Relaxed structures: Sc5CSe4

In Sc5CSe4, one Se atom in 12 was replaced by P or Cl. All runs used one cell of 30 atoms, in which the atoms and the lattice relaxed.

Sc5CSe4 (I4/m), relaxed in HISS:
{"group": "I4/m", "cell": {"a": 8.435, "c": 5.284}, "sites": [["C", "2b", 0, 0, 0.5], ["Sc", "2a", 0, 0, 0], ["Sc", "8h", 0.0865, 0.7484, 0.5], ["Se", "8h", 0.0942, 0.695, 0]]}

P substituting for Se in Sc5CSe4 (I4/m), 1 in 12, relaxed in r2SCAN:
30
Lattice="-8.4386 -0.0146 0 -0.0146 -8.3933 0 4.2266 4.2039 8.0134" pbc="T T T"
Sc -4.214 -4.203 2.4
C -0.009 -0.004 2.549
Sc -2.191 0.735 2.549
Sc 0.694 -6.27 2.639
Sc -0.746 -2.123 2.638
Sc -6.326 -0.737 2.645
Se -5.043 -6.746 2.687
Se -1.666 -4.976 2.683
Se -6.782 -3.422 2.686
Se -3.445 -1.659 2.686
Se -0.817 -2.542 5.317
Se 2.56 -0.772 5.32
Se -2.556 0.782 5.317
Se 0.782 2.545 5.317
Sc -2.114 -4.927 5.359
Sc -3.518 -2.08 5.365
Sc -4.958 2.066 5.366
C -4.235 -4.208 5.455
Sc 2.021 -3.454 5.455
Sc 0.013 0.001 5.603
Sc 4.116 -4.174 8.008
P 1.655 -3.425 8.008
Sc -0.656 -2.23 8.008
Se -3.387 -1.65 8.008
Sc 2.196 -0.85 8.008
C 0.024 0.007 8.008
Sc -2.116 0.745 8.008
Se 3.468 1.594 8.008
Sc 0.832 2.272 8.008
Se -1.659 3.417 8.008

P substituting for Se in Sc5CSe4 (I4/m), 1 in 12, relaxed in PBEsol:
30
Lattice="-8.3337 -0.0153 0 -0.0153 -8.2934 0 4.1745 4.1543 7.8981" pbc="T T T"
Sc -4.164 -4.152 2.442
Sc -2.173 0.746 2.527
Se -4.962 -6.685 2.645
Sc 0.707 -6.185 2.609
Se -1.629 -4.897 2.641
Se -6.72 -3.404 2.646
Sc -0.763 -2.108 2.607
Se -3.427 -1.619 2.644
Sc -6.237 -0.753 2.614
C -0.011 -0.004 2.551
Se -0.788 -2.53 5.244
Se 2.545 -0.743 5.248
Se -2.545 0.75 5.242
Se 0.748 2.535 5.244
Sc -2.078 -4.892 5.274
C -4.186 -4.158 5.338
Sc -3.452 -2.046 5.28
Sc -4.922 2.031 5.281
Sc 1.987 -3.393 5.361
Sc 0.01 0.002 5.446
Sc 4.074 -4.128 7.893
P 1.629 -3.394 7.893
Sc -0.66 -2.195 7.893
Se -3.357 -1.622 7.893
Sc 2.174 -0.845 7.893
C 0.028 0.007 7.893
Sc -2.089 0.749 7.893
Se 3.443 1.565 7.893
Sc 0.832 2.234 7.893
Se -1.625 3.393 7.893

P substituting for Se in Sc5CSe4 (I4/m), 1 in 12, relaxed in HSE06:
30
Lattice="-8.4158 -0.015 0 -0.015 -8.3662 0 4.2154 4.1906 7.9867" pbc="T T T"
Sc -4.197 -4.189 2.386
C -0.008 -0.005 2.534
Sc -2.183 0.735 2.538
Sc 0.69 -6.255 2.63
Sc -0.751 -2.112 2.63
Sc -6.318 -0.737 2.637
Se -5.028 -6.729 2.678
Se -1.654 -4.953 2.675
Se -6.77 -3.417 2.677
Se -3.444 -1.646 2.677
Sc -2.117 -4.913 5.34
Se -0.813 -2.539 5.299
Sc -3.51 -2.079 5.347
Se 2.561 -0.763 5.302
Se -2.555 0.774 5.3
Sc -4.951 2.064 5.347
Se 0.771 2.544 5.3
C -4.223 -4.196 5.443
Sc 2.017 -3.441 5.439
Sc 0.018 0.002 5.59
Sc 4.097 -4.161 7.982
P 1.643 -3.42 7.982
Sc -0.651 -2.211 7.982
Se -3.377 -1.64 7.982
Sc 2.189 -0.853 7.982
C 0.027 0.01 7.982
Sc -2.095 0.745 7.982
Se 3.469 1.579 7.982
Sc 0.836 2.256 7.982
Se -1.651 3.412 7.982

P substituting for Se in Sc5CSe4 (I4/m), 1 in 12, relaxed in HISS:
30
Lattice="-8.4111 -0.0145 0 -0.0145 -8.3605 0 4.2128 4.1875 7.9883" pbc="T T T"
Sc -4.195 -4.185 2.361
C -0.007 -0.005 2.516
Sc -2.173 0.724 2.537
Sc 0.683 -6.255 2.631
Sc -0.738 -2.107 2.632
Sc -6.318 -0.727 2.639
Se -5.03 -6.719 2.678
Se -1.658 -4.956 2.675
Se -6.759 -3.408 2.677
Se -3.433 -1.652 2.677
Sc -2.119 -4.9 5.34
Se -0.817 -2.532 5.301
Sc -3.515 -2.082 5.347
Se 2.555 -0.768 5.304
Se -2.546 0.78 5.301
Sc -4.936 2.066 5.346
Se 0.78 2.536 5.302
Sc 2.025 -3.449 5.441
C -4.22 -4.193 5.462
Sc 0.018 0.002 5.617
Sc 4.091 -4.157 7.983
P 1.641 -3.415 7.983
Sc -0.65 -2.206 7.983
Se -3.373 -1.641 7.983
Sc 2.182 -0.85 7.983
C 0.025 0.012 7.983
Sc -2.098 0.741 7.983
Se 3.457 1.581 7.983
Sc 0.827 2.255 7.983
Se -1.655 3.405 7.983

Cl substituting for Se in Sc5CSe4 (I4/m), 1 in 12, relaxed in r2SCAN:
30
Lattice="-8.4332 0.005 0 0.0049 -8.495 0 4.2141 4.245 7.9411" pbc="T T T"
Cl -2.537 -7.605 0
Sc -5.019 -6.368 0
Se -7.686 -5.9 0
Sc -2.1 -4.942 0
C -4.239 -4.276 0
Sc -6.384 -3.508 0
Se -0.814 -2.557 0
Sc -3.524 -2.195 0
Se -5.821 -0.787 0
Sc -8.374 -0.004 0
Se -4.973 -6.847 2.631
Se -1.641 -5.06 2.635
Se -6.789 -3.451 2.643
Se -3.419 -1.648 2.622
C 0.001 0.004 2.638
Sc 0.758 -6.355 2.657
Sc -4.217 -4.254 2.695
Sc -0.734 -2.133 2.654
Sc -6.293 -0.742 2.653
Sc -2.123 0.742 2.693
Sc 2.096 -3.508 5.249
Sc -0.003 -0.009 5.246
Sc -2.074 -4.992 5.288
C -4.213 -4.241 5.303
Se -0.759 -2.602 5.31
Sc -3.461 -2.105 5.285
Se 2.573 -0.815 5.306
Se -2.575 0.794 5.299
Sc -4.953 2.117 5.287
Se 0.795 2.597 5.319

Cl substituting for Se in Sc5CSe4 (I4/m), 1 in 12, relaxed in PBEsol:
30
Lattice="-8.3201 0.0039 0 0.0039 -8.3728 0 4.1581 4.1845 7.8477" pbc="T T T"
Cl -2.52 -7.526 0
Sc -4.971 -6.294 0
Se -7.602 -5.799 0
Sc -2.062 -4.904 0
C -4.181 -4.215 0
Sc -6.311 -3.433 0
Se -0.778 -2.541 0
Sc -3.452 -2.15 0
Se -5.731 -0.754 0
Sc -8.271 -0.002 0
Se -4.886 -6.765 2.6
Sc 0.771 -6.25 2.625
Se -1.601 -4.957 2.606
Sc -4.161 -4.193 2.648
Se -6.714 -3.426 2.616
Sc -0.747 -2.116 2.623
Se -3.398 -1.609 2.592
Sc -6.2 -0.757 2.622
C 0.001 0.004 2.603
Sc -2.103 0.758 2.649
Sc -2.038 -4.945 5.226
C -4.157 -4.18 5.244
Sc 2.059 -3.43 5.199
Se -0.728 -2.581 5.247
Sc -3.391 -2.062 5.222
Se 2.557 -0.773 5.241
Sc -0.003 -0.009 5.2
Se -2.556 0.758 5.232
Sc -4.909 2.073 5.225
Se 0.761 2.576 5.256

Cl substituting for Se in Sc5CSe4 (I4/m), 1 in 12, relaxed in HSE06:
30
Lattice="-8.4099 0.0117 0 0.0117 -8.4749 0 4.1991 4.2316 7.9094" pbc="T T T"
Cl -2.529 -7.579 0
Sc -5.007 -6.342 0
Se -7.67 -5.871 0
Sc -2.105 -4.926 0
C -4.227 -4.264 0
Sc -6.356 -3.496 0
Se -0.805 -2.557 0
Sc -3.512 -2.193 0
Se -5.791 -0.778 0
Sc -8.344 0.001 0
Se -4.947 -6.834 2.621
Sc 0.767 -6.346 2.645
Se -1.626 -5.044 2.624
Se -6.776 -3.441 2.633
Sc -0.733 -2.123 2.644
Se -3.414 -1.636 2.613
Sc -6.282 -0.736 2.641
C 0.002 0.004 2.624
Sc -4.203 -4.241 2.698
Sc -2.11 0.742 2.68
Sc 2.101 -3.502 5.229
Sc -0.004 -0.01 5.211
Sc -2.071 -4.979 5.269
C -4.197 -4.227 5.285
Se -0.748 -2.603 5.289
Sc -3.444 -2.103 5.264
Se 2.574 -0.812 5.285
Se -2.576 0.79 5.276
Sc -4.944 2.121 5.266
Se 0.785 2.596 5.296

Cl substituting for Se in Sc5CSe4 (I4/m), 1 in 12, relaxed in HISS:
30
Lattice="-8.4066 0.0082 0 0.0082 -8.4711 0 4.1992 4.2314 7.9046" pbc="T T T"
Cl -2.524 -7.57 0
Sc -4.982 -6.338 0
Se -7.654 -5.879 0
Sc -2.107 -4.916 0
C -4.226 -4.264 0
Sc -6.338 -3.509 0
Se -0.811 -2.551 0
Sc -3.518 -2.198 0
Se -5.794 -0.787 0
Sc -8.345 -0.002 0
Se -4.958 -6.826 2.622
Sc 0.747 -6.347 2.64
Se -1.635 -5.051 2.625
Se -6.768 -3.435 2.633
Sc -0.726 -2.118 2.637
Se -3.407 -1.642 2.615
Sc -6.285 -0.727 2.634
C 0 0.005 2.627
Sc -4.202 -4.24 2.715
Sc -2.11 0.731 2.673
Sc 2.097 -3.509 5.232
Sc -0.002 -0.009 5.19
Sc -2.078 -4.967 5.27
C -4.199 -4.227 5.278
Se -0.759 -2.595 5.282
Sc -3.46 -2.107 5.264
Se 2.564 -0.82 5.28
Se -2.569 0.797 5.272
Sc -4.934 2.122 5.268
Se 0.792 2.59 5.29
